Crystal record: Rb2Na2ZrS3Se (P1)

Rb2Na2ZrS3Se was modelled from Cs2Ag2ZrS3Se (P1) by replacing Ag by Na, then replacing Cs by Rb.

We optimised the atoms and lattice with plane-wave r2SCAN in our DFT code. We then ran the hybrid HSE06 (VASP) on the result. For comparison we relaxed it with PBEsol (our DFT code).

Computing times, on virtual CPUs of a shared AMD EPYC server
Method | k-points | One run
r2SCAN (our DFT code) | 4×4×4 | 2 min on 1 CPU
PBEsol (our DFT code) | 4×4×4 | 78 s on 1 CPU
SCAN (VASP) | 4×4×4 | not given
HSE06 (VASP) | 2×2×2 | not given
DD-r2SCANH (VASP) | 2×2×2 | not given
One run is the wall time to compute the 9-atom cell from scratch, at fixed geometry with those k-points, plus any analysis of its bands, orbitals and charges, which differs between methods. One run of DD-r2SCANH (VASP) leaves out the run for its permittivity.

The formation energy's elemental references include the S8 molecule.

Band gap (eV): r2SCAN gives 3.37, HSE06 gives 3.80, PBEsol gives 2.86
Formation energy (eV/atom): r2SCAN gives −1.536, PBEsol gives −1.298
Volume per atom (Å³): r2SCAN gives 35.67, PBEsol gives 34.91
Mean static permittivity: r2SCAN gives 5.9, PBEsol gives 6.2
Bulk modulus (GPa): PBEsol gives 12
Harmonic-mean electron mass (m_e): r2SCAN gives 0.647, PBEsol gives 0.572

In r2SCAN the gap is indirect; the valence edge is mainly Se p and S p. The hybrid DD-r2SCANH in the program VASP disagrees on the band gap, giving 5.22 eV.

At 0 K, r2SCAN finds no imaginary vibration at the zone centre, though the machine-learned potential PET-OMat-S finds almost no stiffness against one strain.

Triclinic, P1 (No. 1), with a = 6.810 Å, b = 6.892 Å, c = 7.513 Å, α = 106.0°, β = 106.9°, γ = 93.0°
S (0.167, 0.389, 0.300), (0.758, 0.976, 0.321), (0.308, 0.118, 0.706)
Se (0.898, 0.530, 0.724)
Zr (0.035, 0.251, 0.510)
Na (0.050, 0.747, 0.485), (0.520, 0.249, 0.477)
Rb (0.829, 0.051, 0.897), (0.405, 0.577, 0.050)